Relaxed structures: PtAlIn

A uniaxial stress strained PtAlIn along [100]. Positive strain is tensile. Indices refer to the conventional cell of the ordered crystal (P4/nmm). The atoms and the rest of the lattice relaxed, so that the only stress is the imposed one.

PtAlIn (P4/nmm), relaxed in r2SCAN (our DFT code):
{"group": "P4/nmm", "origin": 2, "cell": {"a": 4.316, "c": 6.261}, "sites": [["Al", "2b", 0.25, 0.75, 0.5], ["In", "2a", 0.25, 0.75, 0], ["Pt", "2c", 0.25, 0.25, 0.2846]]}

PtAlIn (P4/nmm), relaxed in PBEsol (our DFT code):
{"group": "P4/nmm", "origin": 2, "cell": {"a": 4.304, "c": 6.233}, "sites": [["Al", "2b", 0.25, 0.75, 0.5], ["In", "2a", 0.25, 0.75, 0], ["Pt", "2c", 0.25, 0.25, 0.2838]]}

PtAlIn (P4/nmm), relaxed in r2SCAN-L (VASP):
{"group": "P4/nmm", "origin": 2, "cell": {"a": 4.329, "c": 6.308}, "sites": [["Al", "2b", 0.25, 0.75, 0.5], ["In", "2a", 0.25, 0.75, 0], ["Pt", "2c", 0.25, 0.25, 0.2874]]}

PtAlIn (P4/nmm), relaxed in HSE06 (our DFT code):
{"group": "P4/nmm", "origin": 2, "cell": {"a": 4.326, "c": 6.233}, "sites": [["Al", "2b", 0.25, 0.75, 0.5], ["In", "2a", 0.25, 0.75, 0], ["Pt", "2c", 0.25, 0.25, 0.2845]]}

PtAlIn (P4/nmm), relaxed in rev-vdW-DF2 (CP2K):
{"group": "P4/nmm", "origin": 2, "cell": {"a": 4.343, "c": 6.324}, "sites": [["Al", "2b", 0.25, 0.75, 0.5], ["In", "2a", 0.25, 0.75, 0], ["Pt", "2c", 0.25, 0.25, 0.2874]]}

PtAlIn (P4/nmm), +0.75% uniaxial strain along [100], relaxed in r2SCAN (our DFT code):
{"group": "Pmmn", "origin": 2, "cell": {"a": 4.307, "b": 4.348, "c": 6.24}, "sites": [["Al", "2b", 0.25, 0.75, 0.4989], ["In", "2b", 0.25, 0.75, 0.0016], ["Pt", "2a", 0.25, 0.25, 0.2846]]}

PtAlIn (P4/nmm), +0.75% uniaxial strain along [100], relaxed in PBEsol (our DFT code):
{"group": "Pmmn", "origin": 2, "cell": {"a": 4.296, "b": 4.337, "c": 6.212}, "sites": [["Al", "2b", 0.25, 0.75, 0.4988], ["In", "2b", 0.25, 0.75, 0.0015], ["Pt", "2a", 0.25, 0.25, 0.2839]]}

PtAlIn (P4/nmm), +0.75% uniaxial strain along [100], relaxed in r2SCAN-L (VASP):
{"group": "Pmmn", "origin": 2, "cell": {"a": 4.32, "b": 4.361, "c": 6.287}, "sites": [["Al", "2b", 0.25, 0.75, 0.4993], ["In", "2b", 0.25, 0.75, 0.0023], ["Pt", "2a", 0.25, 0.25, 0.2875]]}

PtAlIn (P4/nmm), +0.75% uniaxial strain along [100], relaxed in HSE06 (our DFT code):
{"group": "Pmmn", "origin": 2, "cell": {"a": 4.315, "b": 4.359, "c": 6.21}, "sites": [["Al", "2b", 0.25, 0.75, 0.4986], ["In", "2b", 0.25, 0.75, 0.002], ["Pt", "2a", 0.25, 0.25, 0.2846]]}

PtAlIn (P4/nmm), +0.75% uniaxial strain along [100], relaxed in rev-vdW-DF2 (CP2K):
{"group": "Pmmn", "origin": 2, "cell": {"a": 4.333, "b": 4.376, "c": 6.304}, "sites": [["Al", "2b", 0.25, 0.75, 0.4987], ["In", "2b", 0.25, 0.75, 0.0013], ["Pt", "2a", 0.25, 0.25, 0.2875]]}

PtAlIn (P4/nmm), +1.5% uniaxial strain along [100], relaxed in r2SCAN (our DFT code):
{"group": "Pmmn", "origin": 2, "cell": {"a": 4.299, "b": 4.381, "c": 6.219}, "sites": [["Al", "2b", 0.25, 0.75, 0.4979], ["In", "2b", 0.25, 0.75, 0.003], ["Pt", "2a", 0.25, 0.25, 0.2846]]}

PtAlIn (P4/nmm), +1.5% uniaxial strain along [100], relaxed in PBEsol (our DFT code):
{"group": "Pmmn", "origin": 2, "cell": {"a": 4.287, "b": 4.369, "c": 6.191}, "sites": [["Al", "2b", 0.25, 0.75, 0.4977], ["In", "2b", 0.25, 0.75, 0.003], ["Pt", "2a", 0.25, 0.25, 0.2839]]}

PtAlIn (P4/nmm), +1.5% uniaxial strain along [100], relaxed in r2SCAN-L (VASP):
{"group": "Pmmn", "origin": 2, "cell": {"a": 4.313, "b": 4.393, "c": 6.265}, "sites": [["Al", "2b", 0.25, 0.75, 0.4986], ["In", "2b", 0.25, 0.75, 0.004], ["Pt", "2a", 0.25, 0.25, 0.2876]]}

PtAlIn (P4/nmm), +1.5% uniaxial strain along [100], relaxed in HSE06 (our DFT code):
{"group": "Pmmn", "origin": 2, "cell": {"a": 4.304, "b": 4.391, "c": 6.187}, "sites": [["Al", "2b", 0.25, 0.75, 0.497], ["In", "2b", 0.25, 0.75, 0.0042], ["Pt", "2a", 0.25, 0.25, 0.2846]]}

PtAlIn (P4/nmm), +1.5% uniaxial strain along [100], relaxed in rev-vdW-DF2 (CP2K):
{"group": "Pmmn", "origin": 2, "cell": {"a": 4.323, "b": 4.408, "c": 6.285}, "sites": [["Al", "2b", 0.25, 0.75, 0.4974], ["In", "2b", 0.25, 0.75, 0.0028], ["Pt", "2a", 0.25, 0.25, 0.2876]]}

PtAlIn (P4/nmm), +2.25% uniaxial strain along [100], relaxed in r2SCAN (our DFT code):
{"group": "Pmmn", "origin": 2, "cell": {"a": 4.29, "b": 4.413, "c": 6.199}, "sites": [["Al", "2b", 0.25, 0.75, 0.4969], ["In", "2b", 0.25, 0.75, 0.0044], ["Pt", "2a", 0.25, 0.25, 0.2847]]}

PtAlIn (P4/nmm), +2.25% uniaxial strain along [100], relaxed in PBEsol (our DFT code):
{"group": "Pmmn", "origin": 2, "cell": {"a": 4.278, "b": 4.401, "c": 6.172}, "sites": [["Al", "2b", 0.25, 0.75, 0.4966], ["In", "2b", 0.25, 0.75, 0.0043], ["Pt", "2a", 0.25, 0.25, 0.284]]}

PtAlIn (P4/nmm), +2.25% uniaxial strain along [100], relaxed in r2SCAN-L (VASP):
{"group": "Pmmn", "origin": 2, "cell": {"a": 4.302, "b": 4.426, "c": 6.244}, "sites": [["Al", "2b", 0.25, 0.75, 0.4971], ["In", "2b", 0.25, 0.75, 0.0049], ["Pt", "2a", 0.25, 0.25, 0.2876]]}

PtAlIn (P4/nmm), +2.25% uniaxial strain along [100], relaxed in HSE06 (our DFT code):
{"group": "Pmmn", "origin": 2, "cell": {"a": 4.293, "b": 4.424, "c": 6.17}, "sites": [["Al", "2b", 0.25, 0.75, 0.4957], ["In", "2b", 0.25, 0.75, 0.006], ["Pt", "2a", 0.25, 0.25, 0.2847]]}

PtAlIn (P4/nmm), +2.25% uniaxial strain along [100], relaxed in rev-vdW-DF2 (CP2K):
{"group": "Pmmn", "origin": 2, "cell": {"a": 4.313, "b": 4.441, "c": 6.266}, "sites": [["Al", "2b", 0.25, 0.75, 0.4962], ["In", "2b", 0.25, 0.75, 0.0042], ["Pt", "2a", 0.25, 0.25, 0.2878]]}

PtAlIn (P4/nmm), +2.25% uniaxial strain along [100], other dimensions held, relaxed in r2SCAN (our DFT code):
{"group": "Pmmn", "origin": 2, "cell": {"a": 4.316, "b": 4.413, "c": 6.26}, "sites": [["Al", "2b", 0.25, 0.75, 0.4976], ["In", "2b", 0.25, 0.75, 0.0035], ["Pt", "2a", 0.25, 0.25, 0.2851]]}

PtAlIn (P4/nmm), +2.25% uniaxial strain along [100], other dimensions held, relaxed in PBEsol (our DFT code):
{"group": "Pmmn", "origin": 2, "cell": {"a": 4.304, "b": 4.401, "c": 6.232}, "sites": [["Al", "2b", 0.25, 0.75, 0.4974], ["In", "2b", 0.25, 0.75, 0.0034], ["Pt", "2a", 0.25, 0.25, 0.2844]]}

PtAlIn (P4/nmm), +2.25% uniaxial strain along [100], other dimensions held, relaxed in r2SCAN-L (VASP):
{"group": "Pmmn", "origin": 2, "cell": {"a": 4.329, "b": 4.426, "c": 6.309}, "sites": [["Al", "2b", 0.25, 0.75, 0.4983], ["In", "2b", 0.25, 0.75, 0.0045], ["Pt", "2a", 0.25, 0.25, 0.2882]]}

PtAlIn (P4/nmm), +2.25% uniaxial strain along [100], other dimensions held, relaxed in HSE06 (our DFT code):
{"group": "Pmmn", "origin": 2, "cell": {"a": 4.326, "b": 4.424, "c": 6.233}, "sites": [["Al", "2b", 0.25, 0.75, 0.4968], ["In", "2b", 0.25, 0.75, 0.0046], ["Pt", "2a", 0.25, 0.25, 0.285]]}

PtAlIn (P4/nmm), +2.25% uniaxial strain along [100], other dimensions held, relaxed in rev-vdW-DF2 (CP2K):
{"group": "Pmmn", "origin": 2, "cell": {"a": 4.343, "b": 4.441, "c": 6.325}, "sites": [["Al", "2b", 0.25, 0.75, 0.4971], ["In", "2b", 0.25, 0.75, 0.003], ["Pt", "2a", 0.25, 0.25, 0.2884]]}
